Relaxed structures: Na3TeF

In Na3TeF, a fraction x of the Na atoms was replaced by Li. Every composition used one cell of 10 atoms with 6 of these sites, and the atoms and the lattice relaxed.

Na3TeF (Pm-3m), relaxed in PBEsol (Quantum ESPRESSO):
{"group": "Pm-3m", "cell": {"a": 4.674}, "sites": [["F", "1b", 0.5, 0.5, 0.5], ["Na", "3c", 0, 0.5, 0.5], ["Te", "1a", 0, 0, 0]]}

Na3TeF (Pm-3m), relaxed in LDA (GPAW):
{"group": "Pm-3m", "cell": {"a": 4.565}, "sites": [["F", "1b", 0.5, 0.5, 0.5], ["Na", "3c", 0, 0.5, 0.5], ["Te", "1a", 0, 0, 0]]}

Na3TeF (Pm-3m), relaxed in WC (SIESTA):
{"group": "Pm-3m", "cell": {"a": 4.682}, "sites": [["F", "1b", 0.5, 0.5, 0.5], ["Na", "3c", 0, 0.5, 0.5], ["Te", "1a", 0, 0, 0]]}

Na2LiTeF (P4/mmm), relaxed in PBEsol (Quantum ESPRESSO):
{"group": "P4/mmm", "cell": {"a": 4.606, "c": 4.395}, "sites": [["F", "1d", 0.5, 0.5, 0.5], ["Li", "1c", 0.5, 0.5, 0], ["Na", "2e", 0, 0.5, 0.5], ["Te", "1a", 0, 0, 0]]}

Na2LiTeF (P4/mmm), relaxed in r2SCAN (VASP):
{"group": "P4/mmm", "cell": {"a": 4.582, "c": 4.422}, "sites": [["F", "1d", 0.5, 0.5, 0.5], ["Li", "1c", 0.5, 0.5, 0], ["Na", "2e", 0, 0.5, 0.5], ["Te", "1a", 0, 0, 0]]}

Na2LiTeF (P4/mmm), relaxed in HSE06 (VASP):
{"group": "P4/mmm", "cell": {"a": 4.615, "c": 4.42}, "sites": [["F", "1d", 0.5, 0.5, 0.5], ["Li", "1c", 0.5, 0.5, 0], ["Na", "2e", 0, 0.5, 0.5], ["Te", "1a", 0, 0, 0]]}

Na2LiTeF (P4/mmm), relaxed in WC (SIESTA):
{"group": "P4/mmm", "cell": {"a": 4.609, "c": 4.416}, "sites": [["F", "1d", 0.5, 0.5, 0.5], ["Li", "1c", 0.5, 0.5, 0], ["Na", "2e", 0, 0.5, 0.5], ["Te", "1a", 0, 0, 0]]}

NaLi2TeF (P4/mmm), relaxed in PBEsol (Quantum ESPRESSO):
{"group": "P4/mmm", "cell": {"a": 4.33, "c": 4.46}, "sites": [["F", "1d", 0.5, 0.5, 0.5], ["Li", "2e", 0, 0.5, 0.5], ["Na", "1c", 0.5, 0.5, 0], ["Te", "1a", 0, 0, 0]]}

NaLi2TeF (P4/mmm), relaxed in LDA (GPAW):
{"group": "P4/mmm", "cell": {"a": 4.258, "c": 4.369}, "sites": [["F", "1d", 0.5, 0.5, 0.5], ["Li", "2e", 0, 0.5, 0.5], ["Na", "1c", 0.5, 0.5, 0], ["Te", "1a", 0, 0, 0]]}

NaLi2TeF (P4/mmm), relaxed in r2SCAN (VASP):
{"group": "P4/mmm", "cell": {"a": 4.34, "c": 4.446}, "sites": [["F", "1d", 0.5, 0.5, 0.5], ["Li", "2e", 0, 0.5, 0.5], ["Na", "1c", 0.5, 0.5, 0], ["Te", "1a", 0, 0, 0]]}

NaLi2TeF (P4/mmm), relaxed in HSE06 (VASP):
{"group": "P4/mmm", "cell": {"a": 4.347, "c": 4.467}, "sites": [["F", "1d", 0.5, 0.5, 0.5], ["Li", "2e", 0, 0.5, 0.5], ["Na", "1c", 0.5, 0.5, 0], ["Te", "1a", 0, 0, 0]]}

NaLi2TeF (P4/mmm), relaxed in WC (SIESTA):
{"group": "P4/mmm", "cell": {"a": 4.345, "c": 4.47}, "sites": [["F", "1d", 0.5, 0.5, 0.5], ["Li", "2e", 0, 0.5, 0.5], ["Na", "1c", 0.5, 0.5, 0], ["Te", "1a", 0, 0, 0]]}

NaLi5Te2F2 (I4/mmm), relaxed in r2SCAN (VASP):
{"group": "I4/mmm", "cell": {"a": 6.055, "c": 8.55}, "sites": [["F", "4e", 0, 0, 0.265], ["Li", "2b", 0, 0, 0.5], ["Li", "8f", 0.25, 0.25, 0.25], ["Na", "2a", 0, 0, 0], ["Te", "4c", 0, 0.5, 0]]}

NaLi5Te2F2 (I4/mmm), relaxed in HSE06 (VASP):
{"group": "I4/mmm", "cell": {"a": 6.062, "c": 8.559}, "sites": [["F", "4e", 0, 0, 0.2662], ["Li", "2b", 0, 0, 0.5], ["Li", "8f", 0.25, 0.25, 0.25], ["Na", "2a", 0, 0, 0], ["Te", "4c", 0, 0.5, 0]]}

NaLi5Te2F2 (I4/mmm), relaxed in WC (SIESTA):
{"group": "I4/mmm", "cell": {"a": 6.056, "c": 8.595}, "sites": [["F", "4e", 0, 0, 0.2651], ["Li", "2b", 0, 0, 0.5], ["Li", "8f", 0.25, 0.25, 0.25], ["Na", "2a", 0, 0, 0], ["Te", "4c", 0, 0.5, 0]]}

Li3TeF (Pm-3m), relaxed in PBEsol (Quantum ESPRESSO):
{"group": "Pm-3m", "cell": {"a": 4.166}, "sites": [["F", "1b", 0.5, 0.5, 0.5], ["Li", "3c", 0, 0.5, 0.5], ["Te", "1a", 0, 0, 0]]}

Li3TeF (Pm-3m), relaxed in LDA (GPAW):
{"group": "Pm-3m", "cell": {"a": 4.109}, "sites": [["F", "1b", 0.5, 0.5, 0.5], ["Li", "3c", 0, 0.5, 0.5], ["Te", "1a", 0, 0, 0]]}

Li3TeF (Pm-3m), relaxed in r2SCAN (VASP):
{"group": "Pm-3m", "cell": {"a": 4.177}, "sites": [["F", "1b", 0.5, 0.5, 0.5], ["Li", "3c", 0, 0.5, 0.5], ["Te", "1a", 0, 0, 0]]}

Li3TeF (Pm-3m), relaxed in HSE06 (VASP):
{"group": "Pm-3m", "cell": {"a": 4.182}, "sites": [["F", "1b", 0.5, 0.5, 0.5], ["Li", "3c", 0, 0.5, 0.5], ["Te", "1a", 0, 0, 0]]}

Li3TeF (Pm-3m), relaxed in WC (SIESTA):
{"group": "Pm-3m", "cell": {"a": 4.193}, "sites": [["F", "1b", 0.5, 0.5, 0.5], ["Li", "3c", 0, 0.5, 0.5], ["Te", "1a", 0, 0, 0]]}
